Ca3MgSO3 (Amm2)

This crystal was derived from Ca3MgO4 (Cmmm) by replacing 25% of the O by S in an ordered pattern.

We optimised the atoms and lattice with plane-wave r2SCAN in VASP, keeping the symmetry. We then ran the hybrid HSE06 (VASP) on the result. For comparison we relaxed it with PBEsol (VASP).

Computing times, on virtual CPUs of a shared Intel Xeon server
Method | k-points | One run
r2SCAN (VASP) | 5×5×8 | not given
r2SCAN (GPAW) | 5×5×8 | 7.9 min on 8 CPUs
PBEsol (VASP) | 5×5×8 | not given
mBJ (VASP) | 5×5×8 | not given
mTASK (VASP) | 5×5×8 | not given
Hartree-Fock (VASP) | 3×3×4 | not given
HSE06 (VASP) | 3×3×4 | not given
One run is the wall time to compute the 8-atom cell from scratch, at fixed geometry with those k-points, plus any analysis of its bands, orbitals and charges, which differs between methods.

A machine-learned potential finds that this structure, once disturbed, distorts and gains at least 22 meV per atom. The formation energy's elemental references include the S8 molecule.

Orthorhombic, Amm2 (No. 38), with a = 3.409 Å, b = 10.203 Å, c = 6.900 Å
S 2b (1/2, 0, 0.278)
O 2b (1/2, 0, 0.731), 4d (0, 0.2597, 0.499)
Mg 2a (0, 0, 0.528)
Ca 2a (0, 0, 0.979), 4e (1/2, 0.2600, 0.243)

Mg has 4 O at 2.21 to 2.66 and 2 S at 2.42 Å.

At 0 K, r2SCAN finds a vibration that is very soft or unstable.

Property | r2SCAN | HSE06 | PBEsol
Band gap (eV) | 3.56 | 4.27 | 2.93
Formation energy (eV/atom) | −2.746 | n/a | −2.571
Volume per atom (Å³) | 15.00 | n/a | 14.71
Harmonic-mean hole mass (m_e) | 0.75 | n/a | 0.70
Mean electronic permittivity | n/a | n/a | 4.33

In r2SCAN the gap is nearly direct; the valence edge is mainly S p and O p; the conduction edge is mainly Ca d. Hartree-Fock typically makes a semiconductor's gap 5.9 eV too wide. Hartree-Fock in the program VASP disagrees on the band gap, giving 11.21 eV. mBJ in the program VASP disagrees on the harmonic-mean hole mass, giving 0.97 m_e.